Computed properties of Ta2W2S7Se (Cm)

The starting structure is that of WS2 (R3m), with 1/8 of the S replaced by Se and 1/2 of the W replaced by Ta in one ordered arrangement.

Method
We optimised the atoms and lattice with plane-wave r2SCAN+D3(BJ) in our DFT code, keeping the symmetry. For comparison we relaxed it with rVV10 (our DFT code).

Computing times, on virtual CPUs of a shared Intel Xeon server
Method | k-points | One run
r2SCAN+D3(BJ) (our DFT code) | 10×10×10 | 97 s on 16 CPUs
r2SCAN+D3(BJ) (VASP) | 10×10×10 | not given
rVV10 (our DFT code) | 10×10×10 | 1.9 min on 6 CPUs
MS1 (VASP) | 10×10×10 | not given
r2SCAN (our DFT code) | 10×10×10 | 8.7 min on 8 CPUs
HISS (our DFT code) | 10×10×10 | 8.3 min on 16 CPUs
HSE06+D3(BJ) (our DFT code) | 10×10×10 | 7.2 min on 16 CPUs
One run is the wall time to compute the 12-atom cell from scratch, at fixed geometry with those k-points, plus any analysis of its bands, orbitals and charges, which differs between methods.

The formation energy's elemental references include the S8 molecule. The density of states is a broadened average over interpolated bands, and can be 20% or more from the value at the Fermi level itself.

Structure
data_Ta2W2S7Se
_symmetry_space_group_name_H-M 'Cm'
_symmetry_Int_Tables_number 8
_cell_length_a 15.503
_cell_length_b 3.259
_cell_length_c 11.299
_cell_angle_alpha 90
_cell_angle_beta 127.16
_cell_angle_gamma 90
loop_
_atom_site_label
_atom_site_fract_x
_atom_site_fract_y
_atom_site_fract_z
S1 0.1245 0 0.2707
S2 0.876 0 0.064
S3 0.1216 0 0.7652
S4 0.8755 0 0.5598
S5 0.628 0 0.5167
S6 0.3741 0 0.3066
S7 0.3739 0 0.8201
Se1 0.6398 0 0.0383
Ta1 0.4976 0 0.7583
Ta2 0.0006 0 0.4922
W1 0.5003 0 0.248
W2 0.0002 0 0.0034

Properties
Property | r2SCAN+D3(BJ) | rVV10
Formation energy (eV/atom) | −1.095 | −0.972
Volume per atom (Å³) | 18.95 | 19.58
Density of states within 0.4 eV of E_F (states/eV per atom) | 0.27 | 0.33

It has no band gap in r2SCAN+D3(BJ).